Crystal record: Cu6Fe2ZrS8 (P-4m2)

This crystal was modelled from Cu6Fe2SnS8 (P-4m2) by replacing Sn by Zr.

How was it computed?
VASP relaxed the cell in r2SCAN, with PBE PAW potentials (S, Fe, Cu, Zr_sv), a 500 eV cutoff, Gaussian smearing of 0.1 eV. A copy was also relaxed with PBEsol (VASP).

Computing times, on virtual CPUs of a shared Intel Xeon server
Method | k-points | One run
r2SCAN (VASP) | 4×4×6 | not given
r2SCAN (GPAW) | 4×4×6 | 8.7 min on 8 CPUs
PBEsol (VASP) | 4×4×6 | not given
PBEsol+DMFT (w2dynamics) | 6×4×4 | not given
One run is the wall time to compute the 17-atom cell from scratch, at fixed geometry with those k-points, plus any analysis of its bands, orbitals and charges, which differs between methods. DMFT's k-points and times are for primitive cells, which can have fewer atoms, and one run covers its bands and all the iterations of its loop.

r2SCAN tends to overstate a metal's moments. The formation energy's elemental references include the S8 molecule. Bulk Cu6Fe2ZrS8 was computed with parallel spins. At its relaxed geometry under PBEsol, one antiparallel start ends about 270 meV per magnetic atom lower, so the moment, gap and stability given are not the ground state's. That test may not hold for r2SCAN, which finds much larger moments.

Where are the atoms?
The crystal is tetragonal (P-4m2). Its primitive cell in extended XYZ format, in Å:
17
Lattice="7.6056 0 0 0 7.6056 0 0 0 5.2866" pbc="T T T"
S 0 1.887 1.328
S 1.887 0 3.959
S 0 5.719 1.328
S 5.719 0 3.959
S 3.803 1.793 1.272
S 1.793 3.803 4.015
S 3.803 5.813 1.272
S 5.813 3.803 4.015
Fe 0 0 0
Fe 0 0 2.643
Cu 3.803 0 2.684
Cu 0 3.803 2.603
Cu 5.694 1.912 0
Cu 1.912 1.912 0
Cu 1.912 5.694 0
Cu 5.694 5.694 0
Zr 3.803 3.803 2.643

What does the calculation predict?
Formation energy (eV/atom): r2SCAN gives −0.608, PBEsol gives −0.493
Spin moment per atom (μB): r2SCAN gives 0.42, PBEsol gives 0.29
Volume per atom (Å³): r2SCAN gives 17.99, PBEsol gives 17.11

It has no band gap in r2SCAN, and the states at the Fermi level are mainly Cu d, S p and Fe d. The hybrid HSE06 in the program VASP has no result, as it failed a test of convergence. Dynamical mean-field theory (PBEsol+DMFT in w2dynamics; U = 6.6 eV and J = 0.82 eV on Fe d; a static U of 3 eV on S p) describes the paramagnet at 600 K. Such results depend on U and J, and some true Mott insulators stay metals. The paramagnet is a bad metal, in which d electrons of Fe scatter too strongly to form quasiparticles, so it has no mass enhancement. It has unscreened d moments of up to 2.7 μB.

What is known of its stability?
At 0 K, the machine-learned potential MACE-MPA-0 finds no imaginary vibration in a supercell of 34 atoms.